Crystal record: Cs4Na4Tl4BiSb3 (R3m)

Cs4Na4Tl4BiSb3 was derived from CsLiTlBi (R3m) by replacing Li by Na, then replacing 75% of the Bi by Sb in an ordered pattern.

How was it computed?
VASP relaxed the cell in HSE06, with PBE PAW potentials (Na_pv, Sb_GW, Cs_sv, Tl_d, Bi_d), a 450 eV cutoff, Gaussian smearing of 0.02 eV, 25% exact exchange screened at 0.2 1/Å, and energies, forces and stresses corrected to twice the k-points along each axis by r2SCAN's change. A copy was also relaxed with r2SCAN (VASP).

Computing times, on virtual CPUs of a shared Intel Xeon server
Method | k-points | One run
HSE06 (VASP) | 2×2×2 | 5.6 min on 16 CPUs
r2SCAN (VASP) | 3×3×3 | 7 min on 2 CPUs
MVS (VASP) | 3×3×3 | 6.4 min on 2 CPUs
One run is the wall time to compute the 16-atom cell from scratch, at fixed geometry with those k-points, plus any analysis of its bands, orbitals and charges, which differs between methods. Semilocal runs correct the energies, forces and stresses of HSE06 (VASP) for a coarse k-mesh, and a single run's time leaves them out.

Spin-orbit coupling is left out of the properties listed below, though the crystal holds Bi, Sb and Tl. The HSE06 k-mesh is coarse, which can put its gap about 0.05 eV off.

Where are the atoms?
The crystal is trigonal (R3m). Its primitive cell in POSCAR format:
Cs4Na4Tl4BiSb3
1.0
5.2461 -3.0288 6.852
-5.2461 -3.0288 6.852
0 -6.0576 -6.852
Na Cs Tl Sb Bi
4 4 4 3 1
Direct
0.2974 0.7974 0.7026
0.3011 0.2956 0.2044
0.7956 0.8011 0.2044
0.7956 0.2956 0.6989
0.9997 0.9947 0.0003
0.9997 0.4997 0.5053
0.4992 0.9992 0.5008
0.4947 0.4997 0.0003
0.708 0.7126 0.7874
0.7119 0.2119 0.2881
0.2126 0.7126 0.292
0.2126 0.208 0.7874
0.4723 0.9723 0.0262
0.4723 0.4738 0.5277
0.9738 0.9723 0.5277
0.971 0.471 0.029

What does the calculation predict?
Property | Method and value
Band gap (eV) | HSE06 gives 0.72, r2SCAN gives 0.63
Formation energy (eV/atom) | HSE06 gives −0.343, r2SCAN gives −0.417
Volume per atom (Å³) | HSE06 gives 40.83, r2SCAN gives 40.25

In HSE06 the gap is indirect. PBEsol in the program VASP disagrees on the band gap, giving 0.33 eV.

What is known of its stability?
At 0 K, the machine-learned potential PET-MAD-S 1.6 finds no imaginary vibration at the zone centre.